Relaxed structures: PbSnO2

Sheets with different numbers of (001) layers were taken from layered PbSnO2, stacked as in the bulk. Indices refer to the conventional cell of the ordered crystal (P4/nmm). Each sheet stands free in vacuum, and its atoms and in-plane lattice relaxed.

PbSnO2 (P4/nmm), relaxed in PBE+D3(BJ) (Quantum ESPRESSO):
{"group": "P4/nmm", "origin": 2, "cell": {"a": 3.929, "c": 9.811}, "sites": [["O", "4f", 0.25, 0.75, 0.2387], ["Pb", "2c", 0.25, 0.25, 0.6361], ["Sn", "2c", 0.25, 0.25, 0.1243]]}

PbSnO2 (P4/nmm), relaxed in revPBE+D3(BJ) (CP2K):
{"group": "P4/nmm", "origin": 2, "cell": {"a": 3.963, "c": 9.569}, "sites": [["O", "4f", 0.25, 0.75, 0.2388], ["Pb", "2c", 0.25, 0.25, 0.6328], ["Sn", "2c", 0.25, 0.25, 0.1202]]}

A sheet of PbSnO2 (P4/nmm), 1 layer, relaxed in revPBE+D3(BJ) (CP2K):
4
Lattice="3.9521 0 0 0 3.9521 0 0 0 15.3635" pbc="T T F"
Sn 0 1.976 6.469
O 0 0 7.633
O 1.976 1.976 7.633
Pb 1.976 0 8.886

A sheet of PbSnO2 (P4/nmm), 2 layers, relaxed in PBE+D3(BJ) (Quantum ESPRESSO):
8
Lattice="3.9217 0 0 0 3.9217 0 0 0 20.4088" pbc="T T F"
Sn 0 1.961 6.455
O 0 0 7.591
O 1.961 1.961 7.591
Pb 1.961 0 8.831
Pb 0 1.961 11.578
O 0 0 12.818
O 1.961 1.961 12.818
Sn 1.961 0 13.954

A sheet of PbSnO2 (P4/nmm), 2 layers, relaxed in revPBE+D3(BJ) (CP2K):
8
Lattice="3.9562 0 0 0 3.9562 0 0 0 20.4088" pbc="T T F"
Sn 0 1.978 6.469
O 0 0 7.624
O 1.978 1.978 7.624
Pb 1.978 0 8.869
Pb 0 1.978 11.54
O 0 0 12.785
O 1.978 1.978 12.785
Sn 1.978 0 13.94

A sheet of PbSnO2 (P4/nmm), 3 layers, relaxed in revPBE+D3(BJ) (CP2K):
12
Lattice="3.9554 0 0 0 3.9554 0 0 0 25.2042" pbc="T T F"
Sn 0 1.978 6.529
O 0 0 7.683
O 1.978 1.978 7.683
Pb 1.978 0 8.928
Pb 0 1.978 11.532
O 0 0 12.764
O 1.978 1.978 12.764
Sn 1.978 0 13.906
Sn 0 1.978 16.283
O 0 0 17.434
O 1.978 1.978 17.434
Pb 1.978 0 18.676

A sheet of PbSnO2 (P4/nmm), 4 layers, relaxed in PBE+D3(BJ) (Quantum ESPRESSO) (doubtful):
16
Lattice="3.9256 0 0 0 3.9256 0 0 0 30.2494" pbc="T T F"
Sn 0 1.963 6.473
O 0 0 7.607
O 1.963 1.963 7.607
Pb 1.963 0 8.845
Pb 0 1.963 11.55
O 0 0 12.78
O 1.963 1.963 12.78
Sn 1.963 0 13.903
Sn 0 1.963 16.346
O 0 0 17.47
O 1.963 1.963 17.47
Pb 1.963 0 18.7
Pb 0 1.963 21.404
O 0 0 22.642
O 1.963 1.963 22.642
Sn 1.963 0 23.776

A sheet of PbSnO2 (P4/nmm), 4 layers, relaxed in revPBE+D3(BJ) (CP2K):
16
Lattice="3.9599 0 0 0 3.9599 0 0 0 30.2494" pbc="T T F"
Sn 0 1.98 6.618
O 0 0 7.771
O 1.98 1.98 7.771
Pb 1.98 0 9.013
Pb 0 1.98 11.587
O 0 0 12.817
O 1.98 1.98 12.817
Sn 1.98 0 13.956
Sn 0 1.98 16.293
O 0 0 17.433
O 1.98 1.98 17.433
Pb 1.98 0 18.663
Pb 0 1.98 21.236
O 0 0 22.478
O 1.98 1.98 22.478
Sn 1.98 0 23.631
